Monoclinic PbSn2ZnSe2S2 from first principles

This crystal was derived from PbSn2ZnS4 (Cm; itself made from PbSnSeTe by substitution) by replacing 50% of the S by Se in an ordered pattern.

How was it computed?
The geometry is from r2SCAN (our DFT code, 500 eV cutoff) under symmetry constraints. Values from the hybrid HSE06 (our DFT code) and PBEsol (our DFT code) follow a separate relaxation.

Computing times, on virtual CPUs of a shared AMD EPYC server
Method | k-points | One run
r2SCAN (our DFT code) | 6×6×4 | 1.7 min on 1 CPU
PBEsol (our DFT code) | 6×6×4 | 61 s on 1 CPU
r2SCAN+rVV10+SOC (our DFT code) | 6×6×4 | 2.6 min on 2 CPUs
HSE06 (our DFT code) | 4×4×3 | 79 s on 2 CPUs
PBEsol0+SOC (our DFT code) | 4×4×3 | 3.1 min on 12 CPUs
One run is the wall time to compute the 8-atom cell from scratch, at fixed geometry with those k-points, plus any analysis of its bands, orbitals and charges, which differs between methods. Semilocal runs correct the energies, forces and stresses of HSE06 (our DFT code) and PBEsol0+SOC (our DFT code) for a coarse k-mesh, and a single run's time leaves them out.

Spin-orbit coupling is left out of the properties listed below, though the crystal holds Pb. The formation energy's elemental references include the S8 molecule. The HSE06 k-mesh is coarse, which can put its gap about 0.05 eV off.

What does the calculation predict?
Band gap (eV): r2SCAN gives 1.16, HSE06 gives 1.41, PBEsol gives 0.60
Formation energy (eV/atom): r2SCAN gives −0.573, HSE06 gives −0.530, PBEsol gives −0.489
Volume per atom (Å³): r2SCAN gives 27.23, HSE06 gives 27.29, PBEsol gives 25.58
Mean static permittivity: r2SCAN gives 23.4

In r2SCAN the gap is indirect. HLE16 in the program VASP disagrees on the band gap, giving 1.86 eV.

What is known of its stability?
At 0 K, r2SCAN finds no imaginary vibration at the zone centre. Its r2SCAN energy of mixing from PbSn2ZnS4 and PbSn2ZnSe4 in the Cm structure is +7 meV/atom.

Where are the atoms?
The crystal is monoclinic (Cm). Its primitive cell in JSON:
{"lattice_angstrom": [[2.0208, 2.031, -7.608], [2.0208, -2.031, -7.608], [-7.0876, 0.0, 0.1459]], "species": ["S", "S", "Se", "Se", "Zn", "Sn", "Sn", "Pb"], "fractional": [[0.1213, 0.1213, 0.391], [0.8276, 0.8276, 0.6426], [0.402, 0.402, 0.2318], [0.5846, 0.5846, 0.8154], [0.5515, 0.5515, 0.4577], [0.7864, 0.7864, 0.2631], [0.2338, 0.2338, 0.7408], [0.9928, 0.9928, 0.9576]]}